Relaxed structures: HfZrN2

The amount of Sn in HfZrN2 was varied, by putting it in place of one Hf atom (site 1 of 2) in cells of 32 and 16 atoms. In each cell the atoms and the lattice relaxed.

Sn substituting for Hf (site 1 of 2) in HfZrN2 (P4/nmm), 12.5% Sn, relaxed in PBEsol (VASP):
32
Lattice="0 0 -4.535 0 -4.535 0 -18.2393 2.2675 2.2675" pbc="T T T"
Zr -15.895 -2.268 -2.268
N -13.633 -2.268 -2.268
Zr -11.36 -2.268 -2.268
N -9.072 -2.268 -2.268
Hf -6.845 -2.268 -2.268
N -4.604 -2.268 -2.268
Hf -2.369 -2.268 -2.268
N -0.055 -2.268 -2.268
N -16.006 0 -2.268
Zr -13.694 0 -2.268
N -11.398 0 -2.268
Zr -9.099 0 -2.268
N -6.82 0 -2.268
Hf -4.601 0 -2.268
N -2.352 0 -2.268
Sn -18.232 -2.268 0
N -15.933 -2.268 0
Zr -13.636 -2.268 0
N -11.376 -2.268 0
Zr -9.11 -2.268 0
N -6.803 -2.268 0
Hf -4.552 -2.268 0
N -2.289 -2.268 0
Hf -0.021 -2.268 0
Zr -15.895 0 0
N -13.633 0 0
Zr -11.36 0 0
N -9.072 0 0
Hf -6.845 0 0
N -4.604 0 0
Hf -2.369 0 0
N -0.055 0 0

Sn substituting for Hf (site 1 of 2) in HfZrN2 (P4/nmm), 25% Sn, relaxed in PBEsol (VASP):
16
Lattice="0 -2.238 2.238 -0.1315 2.2511 2.2511 -19.8791 0.6012 0.6012" pbc="T T T"
Hf -7.616 0.311 0.321
N -5.317 0.378 0.387
Hf -2.972 0.444 0.453
N -0.89 0.525 0.535
N -16.77 0.05 2.297
Zr -16.851 2.298 2.307
Zr -14.507 0.12 2.367
N -12.214 0.185 2.433
N -14.633 2.362 2.371
Zr -12.3 2.429 2.439
Zr -9.947 0.252 2.499
N -10.001 2.496 2.506
N -7.664 0.319 2.566
Hf -5.427 0.383 2.631
N -3.215 0.449 2.696
Sn -19.952 0.927 3.174
